Relaxed structures: SrVO3

In SrVO3 at 12 GPa, every V atom was replaced by Zr, Sn or Hf. Each began in the structure of SrVO3, and the atoms and the lattice relaxed at 12 GPa within its symmetry.

SrVO3 (Pm-3m), at 12 GPa, spin-polarized, relaxed in r2SCAN (VASP) (doubtful):
{"group": "Pm-3m", "cell": {"a": 3.776}, "sites": [["O", "3d", 0, 0, 0.5], ["Sr", "1b", 0.5, 0.5, 0.5], ["V", "1a", 0, 0, 0]]}

SrZrO3 (Pm-3m), at 12 GPa, relaxed in PBE (Quantum ESPRESSO):
{"group": "Pm-3m", "cell": {"a": 4.079}, "sites": [["O", "3d", 0, 0, 0.5], ["Sr", "1b", 0.5, 0.5, 0.5], ["Zr", "1a", 0, 0, 0]]}

SrSnO3 (Pm-3m), at 12 GPa, relaxed in PBE (Quantum ESPRESSO):
{"group": "Pm-3m", "cell": {"a": 4.012}, "sites": [["O", "3d", 0, 0, 0.5], ["Sn", "1a", 0, 0, 0], ["Sr", "1b", 0.5, 0.5, 0.5]]}

SrHfO3 (Pm-3m), at 12 GPa, relaxed in PBE (Quantum ESPRESSO):
{"group": "Pm-3m", "cell": {"a": 4.057}, "sites": [["Hf", "1a", 0, 0, 0], ["O", "3d", 0, 0, 0.5], ["Sr", "1b", 0.5, 0.5, 0.5]]}

SrHfO3 (Pm-3m), at 12 GPa, relaxed in r2SCAN (VASP):
{"group": "Pm-3m", "cell": {"a": 4.026}, "sites": [["Hf", "1a", 0, 0, 0], ["O", "3d", 0, 0, 0.5], ["Sr", "1b", 0.5, 0.5, 0.5]]}
